Crystal record: La3FePbO8 (Cmcm)

The starting structure is that of La3PbVO8 (Cmcm), with V replaced by Fe.

VASP relaxed the atoms and the lattice in PBE+U, with PBE PAW potentials (O, Fe_pv, La, Pb_d), a 520 eV cutoff, Gaussian smearing of 0.05 eV, U = 5.3 eV on Fe d and 4×4×3 k-points along the computed cell's own vectors. r2SCAN was run once at that geometry, with no U, from the same starting spins. The spins are collinear and spin–orbit coupling is left out, so no moment has an orbital part. An atom's moment is the part within a sphere round it, so the atoms' moments needn't add up to the cell's. In a test, such moments on V to Ni lay typically 0.2 to 0.4 μB from measured ordered moments. In a test, a search of spin orders like the one below ended with antiparallel spins for three in four known antiferromagnets, and with parallel ones for seven in eight ferromagnets.

Computing times, on virtual CPUs of a shared Intel Xeon server
Method | k-points | Work | Runs | Total CPU time
PBE+U (VASP) | 4×4×3 | 1 cell of 26 atoms, relaxed | 3 | 2.9 h
r2SCAN (VASP) | 4×4×3 | 1 cell of 26 atoms, fixed geometry | 1 | 2.8 h
A total includes any relaxation, mostly from another method's geometry, and further runs for band edges, spin states, other properties or references, whose cells and meshes can differ.

A machine-learned potential finds that the relaxed structure, once disturbed, distorts and gains about 20 meV per atom or more. The PBE+U formation energy is against the pure elements, each relaxed by the same method but with no U on Fe. It includes the fitted corrections of Wang et al. (2021) that the Materials Project uses: −0.687 eV for each O and −2.256 eV for each Fe. In a test on known compounds, such values lay typically 0.05 eV per atom from measured enthalpies, and over 0.18 in one case of ten. It doesn't show whether the crystal is stable against other compounds.

The crystal is orthorhombic, Cmcm (No. 63), with a = 6.095 Å, b = 17.903 Å, c = 7.498 Å. These and the sites are of the conventional cell, and the computed one has 26 atoms.

Element | Site | Position | Spin moment in PBE+U (μB) | Spin moment in r2SCAN (μB)
O | 8f | 0, 0.2494, 0.5221 | 0.09 | 0.12
O | 8e | 0.2452, 0, 0 | 0.01 | 0.01
O | 8g | 0.2429, 0.3733, 1/4 | 0.01 | 0.02
O | 8g | 0.2520, 0.1348, 1/4 | 0.17 | 0.23
Fe | 4c | 0, 0.6964, 1/4 | 4.17 | 3.93
La | 4c | 0, 0.4967, 1/4 | 0.00 | 0.00
La | 8f | 0, 0.1063, 0.0005 | 0.02 | 0.02
Pb | 4c | 0, 0.2888, 1/4 | 0.02 | 0.04

Net spin moment of the 26-atom cell: PBE+U gives 10.00 μB, r2SCAN gives 10.00 μB
Formation energy: PBE+U gives −2.851 eV/atom
Volume: PBE+U gives 15.73 Å³ per atom

In PBE+U the state given has parallel spins, and a gap at the computed k-points. Its spins started with sizes of 5 μB on Fe. The crystal was first relaxed from a start with parallel spins, and one other pattern of signs was then tried at that geometry. The first state is the one given. The other had antiparallel spins that cancel, and lay within 1 meV per atom of Fe of it, above or below. So small a difference leaves the true order open. The relaxation kept the symmetry of the atoms and their starting spins. Any distortions of under 0.02 Å were then averaged out.